Tetragonal Ta3NbSe10 from first principles

This crystal was built from Ta3NbO10 (P4mm; itself made from Ta2O5 by substitution) by replacing O by Se.

Method
Structure relaxed by PBE in the program VASP. Relaxed separately: the machine-learned potential MACE-MPA-0.

Computing times, on virtual CPUs of a shared server
Method | k-points | One run
PBE (VASP) | 5×5×3 | 6.5 min on 2 CPUs
MACE-MPA-0 | n/a | under 1 s on 1 CPU
One run is the wall time to compute the 14-atom cell from scratch, at fixed geometry with those k-points, plus any analysis of its bands, orbitals and charges, which differs between methods.

A machine-learned potential finds that this structure, once disturbed, distorts and gains at least 171 meV per atom. The density of states is a broadened average over interpolated bands, and can be 20% or more from the value at the Fermi level itself.

Structure
data_Ta3NbSe10
_symmetry_space_group_name_H-M 'P4mm'
_symmetry_Int_Tables_number 99
_cell_length_a 6.85
_cell_length_b 6.85
_cell_length_c 11.947
_cell_angle_alpha 90
_cell_angle_beta 90
_cell_angle_gamma 90
loop_
_atom_site_label
_atom_site_fract_x
_atom_site_fract_y
_atom_site_fract_z
Se1 0 0 0.9995
Se2 0.2512 0.2512 0.2486
Se3 0.2502 0.2502 0.7507
Se4 0.5 0.5 0.5009
Nb1 0 0 0.2018
Ta1 0 0 0.7994
Ta2 0.5 0.5 0.7022
Ta3 0.5 0.5 0.2993

Stability
At 0 K, MACE-MPA-0 finds it unstable, with imaginary vibration at the zone centre (down to 62i cm⁻¹).

Properties
Formation energy (eV/atom): PBE gives −0.283, MACE-MPA-0 gives −0.273
Volume per atom (Å³): PBE gives 40.04, MACE-MPA-0 gives 40.37
Density of states within 0.4 eV of E_F (states/eV per atom): PBE gives 0.52

It has no band gap in PBE, and the states at the Fermi level are mainly Se p and Ta d.